Relaxed structures: Pb2ZrTiO6

A uniaxial stress strained Pb2ZrTiO6 along [110]. Positive strain is tensile. The atoms and the rest of the lattice relaxed, so that the only stress is the imposed one.

Pb2ZrTiO6 (P4mm), relaxed in PBE (VASP):
{"group": "P4mm", "cell": {"a": 4.002, "c": 8.911}, "sites": [["O", "1b", 0.5, 0.5, 0.5134], ["O", "1b", 0.5, 0.5, 0.9864], ["O", "2c", 0, 0.5, 0.2319], ["O", "2c", 0, 0.5, 0.7526], ["Pb", "1a", 0, 0, 0.0549], ["Pb", "1a", 0, 0, 0.5831], ["Ti", "1b", 0.5, 0.5, 0.7888], ["Zr", "1b", 0.5, 0.5, 0.2947]]}

Pb2ZrTiO6 (P4mm), relaxed in SCAN (VASP):
{"group": "P4mm", "cell": {"a": 3.99, "c": 8.484}, "sites": [["O", "1b", 0.5, 0.5, 0.5218], ["O", "1b", 0.5, 0.5, 0.9941], ["O", "2c", 0, 0.5, 0.2318], ["O", "2c", 0, 0.5, 0.7534], ["Pb", "1a", 0, 0, 0.0494], ["Pb", "1a", 0, 0, 0.5798], ["Ti", "1b", 0.5, 0.5, 0.7847], ["Zr", "1b", 0.5, 0.5, 0.2903]]}

Pb2ZrTiO6 (P4mm), -1% uniaxial strain along [110], relaxed in PBE (VASP):
{"group": "Cmm2", "cell": {"a": 5.603, "b": 5.636, "c": 9.118}, "sites": [["O", "2b", 0, 0.5, 0.0164], ["O", "2b", 0, 0.5, 0.4898], ["O", "4c", 0.25, 0.25, 0.2484], ["O", "4c", 0.25, 0.25, 0.769], ["Pb", "2a", 0, 0, 0.415], ["Pb", "2a", 0, 0, 0.9422], ["Ti", "2b", 0, 0.5, 0.2088], ["Zr", "2b", 0, 0.5, 0.7028]]}

Pb2ZrTiO6 (P4mm), -1% uniaxial strain along [110], relaxed in SCAN (VASP):
{"group": "Cmm2", "cell": {"a": 5.585, "b": 5.638, "c": 8.573}, "sites": [["O", "2b", 0, 0.5, 0.0067], ["O", "2b", 0, 0.5, 0.4793], ["O", "4c", 0.25, 0.25, 0.2469], ["O", "4c", 0.25, 0.25, 0.7694], ["Pb", "2a", 0, 0, 0.4197], ["Pb", "2a", 0, 0, 0.9501], ["Ti", "2b", 0, 0.5, 0.2132], ["Zr", "2b", 0, 0.5, 0.7081]]}

Pb2ZrTiO6 (P4mm), -2% uniaxial strain along [110], relaxed in PBE (VASP):
{"group": "Cmm2", "cell": {"a": 5.546, "b": 5.612, "c": 9.334}, "sites": [["O", "2b", 0, 0.5, 0.0187], ["O", "2b", 0, 0.5, 0.4935], ["O", "4c", 0.25, 0.25, 0.249], ["O", "4c", 0.25, 0.25, 0.7698], ["Pb", "2a", 0, 0, 0.4132], ["Pb", "2a", 0, 0, 0.9394], ["Ti", "2b", 0, 0.5, 0.2063], ["Zr", "2b", 0, 0.5, 0.701]]}

Pb2ZrTiO6 (P4mm), -2% uniaxial strain along [110], relaxed in SCAN (VASP):
{"group": "Cmm2", "cell": {"a": 5.529, "b": 5.627, "c": 8.679}, "sites": [["O", "2b", 0, 0.5, 0.0079], ["O", "2b", 0, 0.5, 0.4805], ["O", "4c", 0.25, 0.25, 0.2474], ["O", "4c", 0.25, 0.25, 0.7703], ["Pb", "2a", 0, 0, 0.4191], ["Pb", "2a", 0, 0, 0.9492], ["Ti", "2b", 0, 0.5, 0.2114], ["Zr", "2b", 0, 0.5, 0.7061]]}

Pb2ZrTiO6 (P4mm), -3% uniaxial strain along [110], relaxed in PBE (VASP):
{"group": "Cmm2", "cell": {"a": 5.49, "b": 5.595, "c": 9.528}, "sites": [["O", "2b", 0, 0.5, 0.0204], ["O", "2b", 0, 0.5, 0.4968], ["O", "4c", 0.25, 0.25, 0.2494], ["O", "4c", 0.25, 0.25, 0.7706], ["Pb", "2a", 0, 0, 0.4116], ["Pb", "2a", 0, 0, 0.9372], ["Ti", "2b", 0, 0.5, 0.204], ["Zr", "2b", 0, 0.5, 0.6998]]}

Pb2ZrTiO6 (P4mm), -3% uniaxial strain along [110], relaxed in SCAN (VASP) (doubtful: it relaxed to a cell whose proportions differ from the given one's by over 8%):
{"group": "Cmm2", "cell": {"a": 5.472, "b": 5.621, "c": 8.809}, "sites": [["O", "2b", 0, 0.5, 0.0118], ["O", "2b", 0, 0.5, 0.481], ["O", "4c", 0.25, 0.25, 0.2491], ["O", "4c", 0.25, 0.25, 0.7694], ["Pb", "2a", 0, 0, 0.4181], ["Pb", "2a", 0, 0, 0.9469], ["Ti", "2b", 0, 0.5, 0.2123], ["Zr", "2b", 0, 0.5, 0.7027]]}

Pb2ZrTiO6 (P4mm), -3% uniaxial strain along [110], other dimensions held, relaxed in PBE (VASP):
{"group": "Cmm2", "cell": {"a": 5.49, "b": 5.66, "c": 8.911}, "sites": [["O", "2b", 0, 0.5, 0.012], ["O", "2b", 0, 0.5, 0.4839], ["O", "4c", 0.25, 0.25, 0.2472], ["O", "4c", 0.25, 0.25, 0.7687], ["Pb", "2a", 0, 0, 0.4199], ["Pb", "2a", 0, 0, 0.9485], ["Ti", "2b", 0, 0.5, 0.2101], ["Zr", "2b", 0, 0.5, 0.7034]]}

Pb2ZrTiO6 (P4mm), -3% uniaxial strain along [110], other dimensions held, relaxed in SCAN (VASP):
{"group": "Cmm2", "cell": {"a": 5.472, "b": 5.642, "c": 8.488}, "sites": [["O", "2b", 0, 0.5, 0.0041], ["O", "2b", 0, 0.5, 0.4765], ["O", "4c", 0.25, 0.25, 0.246], ["O", "4c", 0.25, 0.25, 0.7695], ["Pb", "2a", 0, 0, 0.4229], ["Pb", "2a", 0, 0, 0.9538], ["Ti", "2b", 0, 0.5, 0.2133], ["Zr", "2b", 0, 0.5, 0.7081]]}
